Orthorhombic V3WC4 from first principles

V3WC4 was built from MoC (P-6m2) by replacing Mo by V, then replacing 25% of the V by W in an ordered pattern.

Method
The geometry is from r2SCAN (VASP, 520 eV cutoff) under symmetry constraints. Single-point runs followed with r2SCAN-L (VASP). Values from PBEsol (GPAW) and the machine-learned potential PET-OMat-S follow a separate relaxation.

Computing times, on virtual CPUs of a shared AMD EPYC server
Method | k-points | One run
r2SCAN (VASP) | 10×10×10 | not given
r2SCAN (GPAW) | 10×10×10 | 8.1 min on 8 CPUs
PBEsol (GPAW) | 10×10×10 | 2.4 min on 8 CPUs
r2SCAN-L (VASP) | 10×10×10 | not given
RPA@PBEsol (VASP) | n/a | not given
PET-OMat-S | n/a | under 1 s on 1 CPU
One run is the wall time to compute the 8-atom cell from scratch, at fixed geometry with those k-points, plus any analysis of its bands, orbitals and charges, which differs between methods. The RPA's time for a cell covers about twenty starts of its program, on the primitive cell and several k-meshes, which count as one run.

The formation energy's elemental references include diamond-cubic C. r2SCAN-L is an orbital-free form of r2SCAN, which takes the density's Laplacian in place of the kinetic energy density. The density of states is a broadened average over interpolated bands, and can be 20% or more from the value at the Fermi level itself.

Structure
data_V3WC4
_symmetry_space_group_name_H-M 'Fmm2'
_symmetry_Int_Tables_number 42
_cell_length_a 5.405
_cell_length_b 5.728
_cell_length_c 9.913
_cell_angle_alpha 90
_cell_angle_beta 90
_cell_angle_gamma 90
loop_
_atom_site_label
_atom_site_fract_x
_atom_site_fract_y
_atom_site_fract_z
C1 0.2456 0 0.1685
C2 0.25 0.25 0.4146
W1 0 0 0.9985
V1 0 0.2591 0.2479
V2 0 0 0.5061

Properties
Property | r2SCAN | PBEsol | PET-OMat-S | r2SCAN-L
Formation energy (eV/atom) | −0.190 | −0.146 | −0.217 | n/a
Volume per atom (Å³) | 9.59 | 9.41 | 9.55 | n/a
Bulk modulus (GPa) | n/a | n/a | 327 | n/a
Density of states within 0.4 eV of E_F (states/eV per atom) | 0.71 | 0.81 | n/a | 0.77

It has no band gap in r2SCAN, and the states at the Fermi level are mainly V d.

Stability
At 0 K, PET-OMat-S finds no imaginary vibration in a supercell of 64 atoms. Its r2SCAN energy of mixing from VC and WC in the P-6m2 structure is +40 meV/atom. The RPA's numerical error is about 5 meV per atom in a crystal with a clear gap and 15 in one without (40 in a magnetic metal), or at times three times that, so it doesn't resolve smaller differences. In RPA@PBEsol (VASP), at the r2SCAN geometry and so with some strain energy, this crystal's formation energy from the elements is −0.120 eV/atom.